Relaxed structures: AlV2O4

The crystal structure of AlV2O4 was changed from Fd-3m to P2/m or Imma. The composition was held, and the atoms and the lattice relaxed within each structure's symmetry.

AlV2O4 (Fd-3m), started as Fd-3m, spin-polarized, relaxed in r2SCAN+rVV10 (VASP):
{"group": "Fd-3m", "origin": 2, "cell": {"a": 8.275}, "sites": [["Al", "8a", 0.125, 0.125, 0.125], ["O", "32e", 0.0004, 0.0004, 0.2496], ["V", "16d", 0, 0, 0.5]]}

AlV2O4 (Fd-3m), started as Fd-3m, spin-polarized, relaxed in LDA (CP2K) (doubtful):
{"group": "Fd-3m", "origin": 2, "cell": {"a": 8.03}, "sites": [["Al", "8a", 0.125, 0.125, 0.125], ["O", "32e", 0.0006, 0.0006, 0.2494], ["V", "16d", 0, 0, 0.5]]}
